ScAl2CNO (R-3m)

The starting structure is a calculated one from the Materials Cloud three-dimensional crystals database, as copied in the data set Massive Atomic Diversity.

We optimised the atoms and lattice with plane-wave r2SCAN in VASP, keeping the symmetry. We then ran the hybrid HSE06 (VASP) on the result. For comparison we relaxed it with PBEsol (VASP).

Computing times, on virtual CPUs of a shared Intel Xeon server
Method | k-points | One run
r2SCAN (VASP) | 9×9×9 | 2.5 min on 4 CPUs
PBEsol (VASP) | 9×9×9 | 2.7 min on 2 CPUs
TASK (VASP) | 9×9×9 | 7.7 min on 1 CPU
MS2 (VASP) | 9×9×9 | 12 min on 2 CPUs
HSE06 (VASP) | 5×5×5 | 20 min on 16 CPUs
One run is the wall time to compute the 12-atom cell from scratch, at fixed geometry with those k-points, plus any analysis of its bands, orbitals and charges, which differs between methods.

The formation energy's elemental references include diamond-cubic C.

data_ScAl2CNO
_symmetry_space_group_name_H-M 'R-3m'
_symmetry_Int_Tables_number 166
_cell_length_a 3.228
_cell_length_b 3.228
_cell_length_c 44.42
_cell_angle_alpha 90
_cell_angle_beta 90
_cell_angle_gamma 120
loop_
_atom_site_label
_atom_site_fract_x
_atom_site_fract_y
_atom_site_fract_z
C1 0 0 0.1997
N1 0 0 0.0734
O1 0 0 0.3102
Al1 0 0 0.1172
Al2 0 0 0.2685
Sc1 0 0 0
Sc2 0 0 0.5

At 0 K, the machine-learned potential MACE-MPA-0 finds no imaginary vibration in a supercell of 48 atoms.

Band gap (eV): r2SCAN gives 0.43, HSE06 gives 1.10, PBEsol gives 0.20
Formation energy (eV/atom): r2SCAN gives −1.862, PBEsol gives −1.678
Volume per atom (Å³): r2SCAN gives 11.14, PBEsol gives 11.09
Harmonic-mean electron mass (m_e): r2SCAN gives 0.940
Harmonic-mean hole mass (m_e): r2SCAN gives 0.43

In r2SCAN the gap is indirect; the valence edge is mainly C p; the conduction edge is mainly Sc d. TASK in the program VASP disagrees on the harmonic-mean electron mass, giving 0.697 m_e.